Computed properties of Cd2GeSiN4 (I-4)

Cd2GeSiN4 was built from Ca2GeSiN4 (I-4) by replacing Ca by Cd.

Method
Structure relaxed by r2SCAN in our DFT code. Also run on that structure: the hybrid HSE06 (our DFT code) and LDA+SOC (VASP). Relaxed separately: PBEsol (our DFT code).

Computing times, on virtual CPUs of a shared AMD EPYC server
Method | k-points | One run
r2SCAN (our DFT code) | 7×7×7 | 69 s on 1 CPU
PBEsol (our DFT code) | 7×7×7 | 32 s on 1 CPU
LDA+SOC (VASP) | 7×7×7 | not given
r2SCAN+D3(BJ) (our DFT code) | 7×7×7 | 32 s on 1 CPU
TASK (GPAW) | 7×7×7 | not given
B3PW91 (VASP) | 4×4×4 | not given
HSE06 (our DFT code) | 4×4×4 | 55 s on 1 CPU
One run is the wall time to compute the 8-atom cell from scratch, at fixed geometry with those k-points, plus any analysis of its bands, orbitals and charges, which differs between methods.

The cell's proportions changed by 33% as it relaxed.

Structure
The crystal is tetragonal (I-4). Its primitive cell in extended XYZ format, in Å:
8
Lattice="-2.4303 2.4303 4.1933 2.4303 -2.4303 4.1933 2.4303 2.4303 -4.1933" pbc="T T T"
N -0.825 1.261 3.104
N 1.17 1.606 1.089
N 3.255 1.17 -1.089
N 1.261 0.825 5.283
Si 0 2.43 2.097
Cd 0 0 0
Cd 2.43 0 2.097
Ge 0 0 4.193

Cd has 4 N at 2.27 to 2.28 Å; Si has 4 N at 1.75 Å; Ge has 4 N at 1.86 Å.

Properties
Property | Method and value
Band gap (eV) | r2SCAN gives 1.70, HSE06 gives 2.53, PBEsol gives 1.31, LDA+SOC gives 1.37
Formation energy (eV/atom) | r2SCAN gives −0.407, PBEsol gives −0.361
Volume per atom (Å³) | r2SCAN gives 12.38, PBEsol gives 12.32
Mean static permittivity | r2SCAN gives 11.2, PBEsol gives 11.7
Bulk modulus (GPa) | PBEsol gives 174
Harmonic-mean electron mass (m_e) | r2SCAN gives 0.223, PBEsol gives 0.207
Harmonic-mean hole mass (m_e) | r2SCAN gives 1.09, PBEsol gives 1.05
Mean electronic permittivity | r2SCAN gives 5.68, PBEsol gives 6.25
Shear modulus (GPa) | PBEsol gives 80
Debye temperature from elasticity (K) | PBEsol gives 509

In r2SCAN the gap is indirect; the valence edge is mainly N p; the conduction edge is mainly Cd s and N s. The cohesive energies that follow leave out zero-point motion and spin-orbit coupling. Auxiliary-field quantum Monte Carlo (AFQMC, in our DFT code with VASP) gives a cohesive energy of 4.22 ± 0.08 eV/atom at the r2SCAN geometry, while PBEsol gives 4.51, r2SCAN gives 4.12, Hartree-Fock gives 2.11 and the RPA on Hartree-Fock's orbitals gives 3.74.

Stability
At 0 K, r2SCAN finds no imaginary vibration at the zone centre.